GaAlPSb (P2221)

GaAlPSb was modelled from GaAlAsSb (Pmm2; itself made from GaAs by substitution) by replacing As by P, then rearranging the Al and Ga atoms into a pattern of space group P2221.

We optimised the atoms and lattice with plane-wave PBEsol, keeping the symmetry. We then ran the hybrid HSE03 on the result. For comparison we relaxed it with the machine-learned potential MACE-MPA-0.

Computing times, on virtual CPUs of a shared Intel Xeon (Granite Rapids) server
Method | k-points | One run
PBEsol | 6×6×6 | 2 min on 1 CPU
r2SCAN | 6×6×6 | 3.4 min on 1 CPU
HSE03 | 4×4×4 | 5.6 min on 2 CPUs
MACE-MPA-0 | n/a | under 1 s on 1 CPU
One run is the wall time to compute the 8-atom cell from scratch, at fixed geometry with those k-points, plus any analysis of its bands, orbitals and charges, which differs between methods.

The formation energy's elemental references include orthorhombic P. The hardness isn't simulated, but is estimated as 0.151 times the shear modulus, by Teter's empirical rule. In tests on known covalent crystals, that was typically within 20% of the measured hardness, and at times 50% off. It leaves out the hardening of real samples by alloying, dopants and other defects.

The crystal is orthorhombic (P2221). Its primitive cell in POSCAR format:
GaAlPSb
1.0
-4.085 4.085 0
0 0 5.8112
4.0901 4.0901 0
Al Ga P Sb
2 2 2 2
Direct
0 0.0325 0
0 0.4659 0.5
0.5 0.0208 0.5
0.5 0.4777 0
0.2542 0.2492 0.25
0.7458 0.2492 0.75
0.7547 0.7492 0.25
0.2453 0.7492 0.75

Property | Method and value
Band gap (eV) | PBEsol gives 0.35, HSE03 gives 0.90
Formation energy (eV/atom) | PBEsol gives −0.236, MACE-MPA-0 gives −0.290
Volume per atom (Å³) | PBEsol gives 24.27, MACE-MPA-0 gives 24.88
Bulk modulus (GPa) | PBEsol gives 66, MACE-MPA-0 gives 66
Vickers hardness estimate (GPa) | PBEsol gives 5.6, MACE-MPA-0 gives 5.0

In PBEsol the gap is direct in this ordered cell; the valence edge is mainly Sb p and P p; the conduction edge is mainly P s, Ga s and Al p.

At 0 K, PBEsol finds no imaginary vibration at the zone centre.